MnCoAl12 (Amm2)

The starting structure is that of MnFeAl12 (Amm2), with Fe replaced by Co.

Method
VASP relaxed the atoms and the lattice in PBE, with PBE PAW potentials (Al, Mn_pv, Co), a 520 eV cutoff, Gaussian smearing of 0.1 eV and 3×6×6 k-points along the computed cell's own vectors. The spins are collinear and spin–orbit coupling is left out, so no moment has an orbital part. An atom's moment is the part within a sphere round it, so the atoms' moments needn't add up to the cell's.

Computing times, on virtual CPUs of a shared server
Method | k-points | Work | Runs | Total CPU time
PBE (VASP) | 3×6×6 | 1 cell of 14 atoms, relaxed | 7 | 2.7 h
A total includes any relaxation, mostly from another method's geometry, and further runs for band edges, spin states, other properties or references, whose cells and meshes can differ.

The PBE formation energy is against the pure elements, each relaxed by the same method, and has no fitted corrections. In a test on known compounds, such values lay typically 0.05 eV per atom from measured enthalpies, and over 0.18 in one case of ten. It doesn't show whether the crystal is stable against other compounds.

Structure
The crystal is orthorhombic (Amm2). Its 14-atom cell in JSON:
{"lattice_angstrom": [[8.7875, 0.0, 0.0], [0.0, 3.7186, 3.2505], [0.0, -3.7186, 3.2505]], "species": ["Al", "Al", "Al", "Al", "Al", "Al", "Al", "Al", "Al", "Al", "Al", "Al", "Mn", "Co"], "fractional": [[0.0, 0.9727, 0.608], [0.5, 0.3893, 0.0273], [0.5, 0.0273, 0.3893], [0.0, 0.608, 0.9727], [0.2489, 0.6796, 0.3242], [0.7511, 0.6796, 0.3242], [0.2489, 0.3242, 0.6796], [0.7511, 0.3242, 0.6796], [0.1516, 0.1454, 0.1454], [0.3496, 0.8528, 0.8528], [0.8484, 0.1454, 0.1454], [0.6504, 0.8528, 0.8528], [0.5, 0.5372, 0.5372], [0.0, 0.4614, 0.4614]]}

Spin moments in μB, in the same order of atoms:
PBE: 0.00 0.00 0.00 0.00 0.00 0.00 0.00 0.00 0.00 0.00 0.00 0.00 0.00 0.00

Results
Property | Method and value
Net spin moment of the 14-atom cell | PBE gives 0.00 μB
Formation energy | PBE gives −0.188 eV/atom
Volume | PBE gives 15.17 Å³ per atom

In PBE the state given has no atom with a moment of 0.1 μB or more, and no gap or one of under 0.1 eV. Its spins started with sizes of 4 μB on Mn and 2.5 μB on Co. The crystal was first relaxed from a start with parallel spins, and two other patterns of signs were then tried at that geometry. Both ended with much the same moments as the first. An order that wasn't tried may lie lower. The relaxation kept the symmetry of the atoms and their starting spins. Any distortions of under 0.02 Å were then averaged out.